Crystal record: Pd3PtGe2V2 (Pm)

This crystal was derived from Pt2GeSi (Pmn21; itself made from PtSi by substitution) by replacing 75% of the Pt by Pd in an ordered pattern, then replacing Si by V.

Our DFT code relaxed the cell in PBEsol, with our DFT code's soft PAW datasets, plane waves to 420 eV, Gaussian smearing of 0.1 eV. That geometry also served for r2SCAN (our DFT code) and RPBE (VASP). A copy was also relaxed with the machine-learned potential SevenNet-l3i5.

Computing times, on virtual CPUs of a shared Intel Xeon (Granite Rapids) server
Method | k-points | One run
PBEsol (our DFT code) | 10×6×6 | 2 min on 8 CPUs
RPBE (VASP) | 10×6×6 | not given
r2SCAN (our DFT code) | 10×6×6 | 4.4 min on 4 CPUs
SevenNet-l3i5 | n/a | under 1 s on 1 CPU
One run is the wall time to compute the 8-atom cell from scratch, at fixed geometry with those k-points, plus any analysis of its bands, orbitals and charges, which differs between methods.

The cell's proportions changed by 55% as it relaxed. The density of states is a broadened average over interpolated bands, and can be 20% or more from the value at the Fermi level itself. The spins were started parallel, and another order may lie lower.

Formation energy (eV/atom): PBEsol gives −0.326, SevenNet-l3i5 gives −0.337
Spin moment per atom (μB): PBEsol gives 0.28, r2SCAN gives 0.45, RPBE gives 0.31
Volume per atom (Å³): PBEsol gives 14.31, SevenNet-l3i5 gives 15.01
Density of states at E_F (states/eV per atom): PBEsol gives 0.75, r2SCAN gives 0.66, RPBE gives 0.81

It has no band gap in PBEsol, and the states at the Fermi level are mainly V d.

At 0 K, SevenNet-l3i5 finds almost no stiffness against one strain.

data_Pd3PtGe2V2
_symmetry_space_group_name_H-M 'Pm'
_symmetry_Int_Tables_number 6
_cell_length_a 4.565
_cell_length_b 4.405
_cell_length_c 5.693
_cell_angle_alpha 90
_cell_angle_beta 91.02
_cell_angle_gamma 90
loop_
_atom_site_label
_atom_site_fract_x
_atom_site_fract_y
_atom_site_fract_z
V1 0.1657 0.5 0.8674
V2 0.8222 0 0.374
Ge1 0.3313 0 0.1413
Ge2 0.6644 0.5 0.6254
Pd1 0.1481 0.5 0.3775
Pd2 0.3487 0 0.6206
Pd3 0.6516 0.5 0.1116
Pt1 0.8681 0 0.8823